Relaxed structures: VMo2TaS8

One point defect at a time was put into VMo2TaS8: S vacancy (site 3 of 4); Ta-on-Mo antisite. The perfect cell has 24 atoms. Its lattice was held, and the atoms relaxed.

VMo2TaS8 (Imm2), spin-polarized, relaxed in r2SCAN+D3(BJ):
{"group": "Imm2", "cell": {"a": 3.217, "b": 24.506, "c": 5.562}, "sites": [["Mo", "4d", 0, 0.25, 0.6661], ["S", "4d", 0, 0.0633, 0.6598], ["S", "4d", 0, 0.1873, 0.3325], ["S", "4d", 0, 0.3128, 0.3329], ["S", "4d", 0, 0.4382, 0.6741], ["Ta", "2b", 0, 0.5, 0.3355], ["V", "2a", 0, 0, 0.3335]]}

VMo2TaS8 (Imm2), spin-polarized, relaxed in rVV10:
{"group": "Imm2", "cell": {"a": 3.26, "b": 24.585, "c": 5.639}, "sites": [["Mo", "4d", 0, 0.25, 0.3341], ["S", "4d", 0, 0.0622, 0.3248], ["S", "4d", 0, 0.1865, 0.6673], ["S", "4d", 0, 0.3135, 0.6677], ["S", "4d", 0, 0.4362, 0.3409], ["Ta", "2a", 0, 0, 0.6647], ["V", "2b", 0, 0.5, 0.6658]]}

A neutral S vacancy (site 3 of 4) in VMo2TaS8 (Imm2), 24-atom cell, spin-polarized, relaxed in r2SCAN+D3(BJ):
23
Lattice="-3.2167 0 -5.5624 -3.2167 0 5.5624 1.6083 12.2528 2.7812" pbc="T T T"
S -3.216 1.505 -3.753
S -3.247 4.594 -1.865
S -3.204 7.661 -1.838
S -1.609 10.729 -0.972
S -4.825 1.543 -0.891
S -1.608 1.544 -0.892
Mo -1.608 6.122 -0.92
S -4.825 4.64 0.936
S -1.608 7.662 0.919
Ta -1.609 12.246 0.911
S -1.608 4.596 0.971
S -3.217 1.506 1.808
Mo -3.227 6.137 1.855
Mo 0.01 6.137 1.855
S -3.218 10.692 1.888
S 0.001 10.692 1.888
S -3.186 4.594 3.697
S -3.229 7.66 3.725
V -3.217 12.243 3.703
V 0 12.245 3.703
S -1.608 10.729 4.59
Mo -1.608 6.135 4.655
Ta -1.608 12.246 6.473

A neutral S vacancy (site 3 of 4) in VMo2TaS8 (Imm2), 24-atom cell, spin-polarized, relaxed in rVV10:
23
Lattice="-3.2597 0 -5.6391 -3.2597 0 5.6391 1.6299 12.2924 2.8195" pbc="T T T"
S -3.259 1.52 -3.811
S -3.289 4.591 -1.887
S -3.248 7.705 -1.861
S -1.631 10.755 -0.993
S -4.89 1.561 -0.901
S -1.63 1.562 -0.903
Mo -1.629 6.142 -0.93
S -1.629 7.706 0.934
Ta -1.63 12.286 0.926
S -4.889 4.64 0.951
S -1.629 4.592 0.985
S -3.261 1.521 1.827
Mo -3.269 6.158 1.884
Mo 0.01 6.158 1.884
S -3.261 10.713 1.917
S 0 10.713 1.917
V -3.26 12.285 3.748
V -0.001 12.288 3.748
S -3.23 4.59 3.752
S -3.271 7.705 3.778
S -1.63 10.755 4.645
Mo -1.629 6.157 4.721
Ta -1.63 12.284 6.564

A neutral Ta-on-Mo antisite in VMo2TaS8 (Imm2), 24-atom cell, spin-polarized, relaxed in r2SCAN+D3(BJ):
24
Lattice="-3.2167 0 -5.5624 -3.2167 0 5.5624 1.6083 12.2528 2.7812" pbc="T T T"
S -3.217 1.515 -3.748
Ta -3.217 0.001 -1.863
S -3.217 4.598 -1.853
S -3.217 7.652 -1.852
S -1.608 10.739 -0.966
S -4.825 1.554 -0.888
S -1.608 1.553 -0.888
Mo -1.606 6.126 -0.925
V -4.825 0 0.929
V -1.608 0 0.928
S -4.844 4.581 0.918
S -1.59 4.581 0.918
S -4.844 7.674 0.917
S -1.589 7.674 0.917
S -3.216 1.514 1.814
Ta -3.217 6.127 1.855
Mo 0 6.126 1.852
S -3.217 10.702 1.894
S 0 10.7 1.893
Ta -3.217 0 3.699
S -3.217 4.579 3.731
S -3.217 7.672 3.732
Mo -1.611 6.126 4.638
S -1.608 10.737 4.596
